Relaxed structures: W2MoS5Se

A uniaxial stress strained W2MoS5Se along [010]. Positive strain is tensile. Indices refer to the conventional cell of the ordered crystal (Cm). The atoms and the rest of the lattice relaxed, so that the only stress is the imposed one.

W2MoS5Se (Cm), relaxed in PBE+D3(BJ) (VASP):
{"group": "Cm", "cell": {"a": 12.334, "b": 3.178, "c": 9.545, "beta": 121.27}, "sites": [["Mo", "2a", 0.3335, 0, 0.6627], ["S", "2a", 0.0013, 0, 0.2529], ["S", "2a", 0.0576, 0.5, 0.8597], ["S", "2a", 0.1647, 0.5, 0.5805], ["S", "2a", 0.229, 0, 0.1943], ["S", "2a", 0.3949, 0.5, 0.5269], ["Se", "2a", 0.3201, 0, 0.9185], ["W", "2a", 0.0031, 0, 0.002], ["W", "2a", 0.1705, 0.5, 0.3337]]}

W2MoS5Se (Cm), -2% uniaxial strain along [010], relaxed in PBE+D3(BJ) (VASP):
{"group": "Cm", "cell": {"a": 12.393, "b": 3.115, "c": 9.558, "beta": 121.08}, "sites": [["Mo", "2a", 0.3338, 0, 0.6634], ["S", "2a", 0.0014, 0, 0.2536], ["S", "2a", 0.0572, 0.5, 0.8582], ["S", "2a", 0.1649, 0.5, 0.5813], ["S", "2a", 0.2285, 0, 0.1929], ["S", "2a", 0.3943, 0.5, 0.5255], ["Se", "2a", 0.3204, 0, 0.9193], ["W", "2a", 0.0035, 0, 0.0027], ["W", "2a", 0.1708, 0.5, 0.3343]]}

W2MoS5Se (Cm), -1% uniaxial strain along [010], relaxed in PBE+D3(BJ) (VASP):
{"group": "Cm", "cell": {"a": 12.364, "b": 3.146, "c": 9.551, "beta": 121.17}, "sites": [["Mo", "2a", 0.3336, 0, 0.6631], ["S", "2a", 0.0014, 0, 0.2533], ["S", "2a", 0.0574, 0.5, 0.859], ["S", "2a", 0.1648, 0.5, 0.5809], ["S", "2a", 0.2288, 0, 0.1936], ["S", "2a", 0.3946, 0.5, 0.5262], ["Se", "2a", 0.3203, 0, 0.919], ["W", "2a", 0.0033, 0, 0.0024], ["W", "2a", 0.1706, 0.5, 0.334]]}

W2MoS5Se (Cm), +1% uniaxial strain along [010], relaxed in PBE+D3(BJ) (VASP):
{"group": "Cm", "cell": {"a": 12.302, "b": 3.21, "c": 9.538, "beta": 121.37}, "sites": [["Mo", "2a", 0.1667, 0.5, 0.3376], ["S", "2a", 0.1048, 0, 0.4723], ["S", "2a", 0.2707, 0.5, 0.805], ["S", "2a", 0.3354, 0, 0.42], ["S", "2a", 0.4421, 0, 0.1395], ["S", "2a", 0.4987, 0.5, 0.7475], ["Se", "2a", 0.1801, 0.5, 0.0819], ["W", "2a", 0.3296, 0, 0.6666], ["W", "2a", 0.4971, 0.5, 0.9984]]}

W2MoS5Se (Cm), +2% uniaxial strain along [010], relaxed in PBE+D3(BJ) (VASP):
{"group": "Cm", "cell": {"a": 12.27, "b": 3.242, "c": 9.534, "beta": 121.49}, "sites": [["Mo", "2a", 0.3331, 0, 0.6621], ["S", "2a", 0.0012, 0, 0.2521], ["S", "2a", 0.0582, 0.5, 0.8614], ["S", "2a", 0.1644, 0.5, 0.5794], ["S", "2a", 0.2297, 0, 0.1958], ["S", "2a", 0.3955, 0.5, 0.5285], ["Se", "2a", 0.3197, 0, 0.9175], ["W", "2a", 0.0027, 0, 0.0013], ["W", "2a", 0.1702, 0.5, 0.3331]]}

W2MoS5Se (Cm), +2% uniaxial strain along [010], other dimensions held, relaxed in PBE+D3(BJ) (VASP):
{"group": "Cm", "cell": {"a": 12.333, "b": 3.242, "c": 9.546, "beta": 121.28}, "sites": [["Mo", "2a", 0.3332, 0, 0.6621], ["S", "2a", 0.0023, 0, 0.253], ["S", "2a", 0.0571, 0.5, 0.8605], ["S", "2a", 0.1655, 0.5, 0.5803], ["S", "2a", 0.2285, 0, 0.1948], ["S", "2a", 0.3943, 0.5, 0.5273], ["Se", "2a", 0.3209, 0, 0.9185], ["W", "2a", 0.0028, 0, 0.0015], ["W", "2a", 0.1703, 0.5, 0.3332]]}
